Relaxed structures: WZnAl2

In WZnAl2, every W atom was replaced by Mo or Ta. Each began in the structure of WZnAl2, and the atoms and the lattice relaxed within its symmetry.

WZnAl2 (I-4m2), relaxed in LDA+SOC (VASP):
{"group": "I-4m2", "cell": {"a": 3.668, "c": 8.39}, "sites": [["Al", "2b", 0, 0, 0.5], ["Al", "2c", 0, 0.5, 0.25], ["W", "2a", 0, 0, 0], ["Zn", "2d", 0, 0.5, 0.75]]}

WZnAl2 (I-4m2), relaxed in mBEEF (VASP):
{"group": "I-4m2", "cell": {"a": 3.679, "c": 8.428}, "sites": [["Al", "2b", 0, 0, 0.5], ["Al", "2c", 0, 0.5, 0.25], ["W", "2a", 0, 0, 0], ["Zn", "2d", 0, 0.5, 0.75]]}

WZnAl2 (I-4m2), relaxed in r2SCAN+rVV10 (VASP):
{"group": "I-4m2", "cell": {"a": 3.696, "c": 8.442}, "sites": [["Al", "2b", 0, 0, 0.5], ["Al", "2c", 0, 0.5, 0.25], ["W", "2a", 0, 0, 0], ["Zn", "2d", 0, 0.5, 0.75]]}

MoZnAl2 (I-4m2), relaxed in PBEsol (our DFT code):
{"group": "I-4m2", "cell": {"a": 3.677, "c": 8.497}, "sites": [["Al", "2b", 0, 0, 0.5], ["Al", "2c", 0, 0.5, 0.25], ["Mo", "2a", 0, 0, 0], ["Zn", "2d", 0, 0.5, 0.75]]}

MoZnAl2 (I-4m2), relaxed in LDA+SOC (VASP):
{"group": "I-4m2", "cell": {"a": 3.65, "c": 8.445}, "sites": [["Al", "2b", 0, 0, 0.5], ["Al", "2c", 0, 0.5, 0.25], ["Mo", "2a", 0, 0, 0], ["Zn", "2d", 0, 0.5, 0.75]]}

MoZnAl2 (I-4m2), relaxed in mBEEF (VASP):
{"group": "I-4m2", "cell": {"a": 3.67, "c": 8.495}, "sites": [["Al", "2b", 0, 0, 0.5], ["Al", "2c", 0, 0.5, 0.25], ["Mo", "2a", 0, 0, 0], ["Zn", "2d", 0, 0.5, 0.75]]}

MoZnAl2 (I-4m2), relaxed in r2SCAN+rVV10 (VASP):
{"group": "I-4m2", "cell": {"a": 3.683, "c": 8.497}, "sites": [["Al", "2b", 0, 0, 0.5], ["Al", "2c", 0, 0.5, 0.25], ["Mo", "2a", 0, 0, 0], ["Zn", "2d", 0, 0.5, 0.75]]}

TaZnAl2 (I-4m2), relaxed in LDA+SOC (VASP):
{"group": "I-4m2", "cell": {"a": 3.729, "c": 8.645}, "sites": [["Al", "2b", 0, 0, 0.5], ["Al", "2c", 0, 0.5, 0.25], ["Ta", "2a", 0, 0, 0], ["Zn", "2d", 0, 0.5, 0.75]]}

TaZnAl2 (I-4m2), relaxed in mBEEF (VASP):
{"group": "I-4m2", "cell": {"a": 3.75, "c": 8.655}, "sites": [["Al", "2b", 0, 0, 0.5], ["Al", "2c", 0, 0.5, 0.25], ["Ta", "2a", 0, 0, 0], ["Zn", "2d", 0, 0.5, 0.75]]}

TaZnAl2 (I-4m2), relaxed in r2SCAN+rVV10 (VASP):
{"group": "I-4m2", "cell": {"a": 3.759, "c": 8.713}, "sites": [["Al", "2b", 0, 0, 0.5], ["Al", "2c", 0, 0.5, 0.25], ["Ta", "2a", 0, 0, 0], ["Zn", "2d", 0, 0.5, 0.75]]}

TaZnAl2 (I-4m2), held on the lattice of WZnAl2, relaxed in r2SCAN (our DFT code):
{"group": "I-4m2", "cell": {"a": 3.703, "c": 8.457}, "sites": [["Al", "2b", 0, 0, 0.5], ["Al", "2c", 0, 0.5, 0.25], ["Ta", "2a", 0, 0, 0], ["Zn", "2d", 0, 0.5, 0.75]]}

TaZnAl2 (I-4m2), held on the lattice of WZnAl2, relaxed in PBEsol (our DFT code):
{"group": "I-4m2", "cell": {"a": 3.694, "c": 8.446}, "sites": [["Al", "2b", 0, 0, 0.5], ["Al", "2c", 0, 0.5, 0.25], ["Ta", "2a", 0, 0, 0], ["Zn", "2d", 0, 0.5, 0.75]]}

TaZnAl2 (I-4m2), held on the lattice of WZnAl2, relaxed in LDA+SOC (VASP):
{"group": "I-4m2", "cell": {"a": 3.668, "c": 8.39}, "sites": [["Al", "2b", 0, 0, 0.5], ["Al", "2c", 0, 0.5, 0.25], ["Ta", "2a", 0, 0, 0], ["Zn", "2d", 0, 0.5, 0.75]]}

TaZnAl2 (I-4m2), held on the lattice of WZnAl2, relaxed in mBEEF (VASP):
{"group": "I-4m2", "cell": {"a": 3.679, "c": 8.429}, "sites": [["Al", "2b", 0, 0, 0.5], ["Al", "2c", 0, 0.5, 0.25], ["Ta", "2a", 0, 0, 0], ["Zn", "2d", 0, 0.5, 0.75]]}

TaZnAl2 (I-4m2), held on the lattice of WZnAl2, relaxed in r2SCAN+rVV10 (VASP):
{"group": "I-4m2", "cell": {"a": 3.696, "c": 8.442}, "sites": [["Al", "2b", 0, 0, 0.5], ["Al", "2c", 0, 0.5, 0.25], ["Ta", "2a", 0, 0, 0], ["Zn", "2d", 0, 0.5, 0.75]]}
